Ba2Rh2Si5Ge (Amm2)

Ba2Rh2Si5Ge was modelled from BaRhGe3 (I4mm) by replacing 83.3% of the Ge by Si in an ordered pattern.

How was it computed?
Structure relaxed by r2SCAN in our DFT code. Relaxed separately: the hybrid HSE06 (our DFT code) and PBEsol (our DFT code).

Computing times, on virtual CPUs of a shared AMD EPYC server
Method | k-points | One run
r2SCAN (our DFT code) | 6×6×5 | 95 s on 1 CPU
PBEsol (our DFT code) | 6×6×5 | 57 s on 1 CPU
LAK (VASP) | 6×6×5 | not given
HSE06 (our DFT code) | 6×6×5 | 2.4 min on 4 CPUs
One run is the wall time to compute the 10-atom cell from scratch, at fixed geometry with those k-points, plus any analysis of its bands, orbitals and charges, which differs between methods.

HSE06 tends to make a metal's bands too wide and its moments too large, so a GGA is often nearer to measurement. The density of states is a broadened average over interpolated bands, and can be 20% or more from the value at the Fermi level itself.

Where are the atoms?
The crystal is orthorhombic (Amm2). Its primitive cell in JSON:
{"lattice_angstrom": [[-2.1843, -2.1843, -5.1577], [2.1843, 2.1843, -5.1577], [4.3703, -4.3703, 0.0]], "species": ["Si", "Si", "Si", "Si", "Si", "Ge", "Rh", "Rh", "Ba", "Ba"], "fractional": [[0.4024, 0.4024, 0.0], [0.489, 0.0188, 0.7645], [0.0188, 0.489, 0.2355], [0.0188, 0.489, 0.7645], [0.489, 0.0188, 0.2355], [0.8968, 0.8968, 0.5], [0.156, 0.156, 0.5], [0.6519, 0.6519, 0.0], [0.9947, 0.9947, 0.0], [0.5056, 0.5056, 0.5]]}

What is known of its stability?
At 0 K, r2SCAN finds no imaginary vibration at the zone centre. Its r2SCAN energy of mixing from BaRhGe3 and BaRhSi3 in the I4mm structure is −9 meV/atom.

What does the calculation predict?
Property | Method and value
Formation energy (eV/atom) | r2SCAN gives −0.561, HSE06 gives −0.603, PBEsol gives −0.628
Volume per atom (Å³) | r2SCAN gives 19.69, HSE06 gives 19.38, PBEsol gives 19.11
Bulk modulus (GPa) | PBEsol gives 99
Density of states within 0.4 eV of E_F (states/eV per atom) | r2SCAN gives 0.38, HSE06 gives 0.32, PBEsol gives 0.40

It has no band gap in r2SCAN, and the states at the Fermi level are mainly Si p and Rh d. It has none in HSE06 either.